Relaxed structures: C5P4

Hydrostatic pressure was applied to C5P4. The atoms and the lattice relaxed at each pressure.

C5P4 (R3c), relaxed in LDA (VASP) (doubtful: it relaxed to a cell whose proportions differ from the given one's by over 8%):
{"group": "R3c", "cell": {"a": 8.951, "c": 13.186}, "sites": [["C", "6a", 0, 0, 0.0111], ["C", "6a", 0, 0, 0.1224], ["C", "18b", 0.1627, 0.0164, 0.1602], ["P", "6a", 0, 0, 0.3927], ["P", "18b", 0.0227, 0.3534, 0.8766]]}

C5P4 (R3c), relaxed in HSE06+D3(BJ) (our DFT code):
{"group": "R3c", "cell": {"a": 9.796, "c": 13.379}, "sites": [["C", "6a", 0, 0, 0.0168], ["C", "6a", 0, 0, 0.1271], ["C", "18b", 0.1457, 0.006, 0.163], ["P", "6a", 0, 0, 0.4019], ["P", "18b", 0.0463, 0.372, 0.8672]]}

C5P4 (R3c), at 0.5 GPa, relaxed in r2SCAN+D3(BJ) (our DFT code):
{"group": "R3c", "cell": {"a": 9.738, "c": 13.339}, "sites": [["C", "6a", 0, 0, 0.0161], ["C", "6a", 0, 0, 0.1269], ["C", "18b", 0.1466, 0.0057, 0.163], ["P", "6a", 0, 0, 0.4003], ["P", "18b", 0.0431, 0.3702, 0.868]]}

C5P4 (R3c), at 0.5 GPa, relaxed in rVV10 (our DFT code):
{"group": "R3c", "cell": {"a": 9.671, "c": 13.394}, "sites": [["C", "6a", 0, 0, 0.0152], ["C", "6a", 0, 0, 0.1262], ["C", "18b", 0.149, 0.007, 0.1626], ["P", "6a", 0, 0, 0.3987], ["P", "18b", 0.0398, 0.3668, 0.8695]]}

C5P4 (R3c), at 0.5 GPa, relaxed in HSE06+D3(BJ) (our DFT code):
{"group": "R3c", "cell": {"a": 9.606, "c": 13.155}, "sites": [["C", "6a", 0, 0, 0.0151], ["C", "6a", 0, 0, 0.1272], ["C", "18b", 0.1487, 0.0066, 0.1635], ["P", "6a", 0, 0, 0.3982], ["P", "18b", 0.0402, 0.3667, 0.8685]]}

C5P4 (R3c), at 1 GPa, relaxed in r2SCAN+D3(BJ) (our DFT code):
{"group": "R3c", "cell": {"a": 9.578, "c": 13.167}, "sites": [["C", "6a", 0, 0, 0.0148], ["C", "6a", 0, 0, 0.1269], ["C", "18b", 0.1494, 0.0065, 0.1633], ["P", "6a", 0, 0, 0.3975], ["P", "18b", 0.0383, 0.3654, 0.8691]]}

C5P4 (R3c), at 1 GPa, relaxed in rVV10 (our DFT code):
{"group": "R3c", "cell": {"a": 9.54, "c": 13.244}, "sites": [["C", "6a", 0, 0, 0.014], ["C", "6a", 0, 0, 0.1261], ["C", "18b", 0.1513, 0.0078, 0.1629], ["P", "6a", 0, 0, 0.3962], ["P", "18b", 0.0358, 0.363, 0.8705]]}

C5P4 (R3c), at 1 GPa, relaxed in HSE06+D3(BJ) (our DFT code):
{"group": "R3c", "cell": {"a": 9.449, "c": 12.981}, "sites": [["C", "6a", 0, 0, 0.0138], ["C", "6a", 0, 0, 0.1272], ["C", "18b", 0.1516, 0.0075, 0.1638], ["P", "6a", 0, 0, 0.3953], ["P", "18b", 0.0353, 0.3621, 0.8696]]}

C5P4 (R3c), at 1.5 GPa, relaxed in r2SCAN+D3(BJ) (our DFT code):
{"group": "R3c", "cell": {"a": 9.439, "c": 13.03}, "sites": [["C", "6a", 0, 0, 0.0137], ["C", "6a", 0, 0, 0.1269], ["C", "18b", 0.152, 0.0074, 0.1635], ["P", "6a", 0, 0, 0.3951], ["P", "18b", 0.034, 0.3614, 0.8701]]}

C5P4 (R3c), at 1.5 GPa, relaxed in rVV10 (our DFT code):
{"group": "R3c", "cell": {"a": 9.427, "c": 13.124}, "sites": [["C", "6a", 0, 0, 0.013], ["C", "6a", 0, 0, 0.126], ["C", "18b", 0.1534, 0.0086, 0.1629], ["P", "6a", 0, 0, 0.394], ["P", "18b", 0.0323, 0.36, 0.8716]]}

C5P4 (R3c), at 1.5 GPa, relaxed in HSE06+D3(BJ) (our DFT code):
{"group": "R3c", "cell": {"a": 9.309, "c": 12.843}, "sites": [["C", "6a", 0, 0, 0.0126], ["C", "6a", 0, 0, 0.127], ["C", "18b", 0.1542, 0.0085, 0.164], ["P", "6a", 0, 0, 0.3927], ["P", "18b", 0.0308, 0.3581, 0.8707]]}
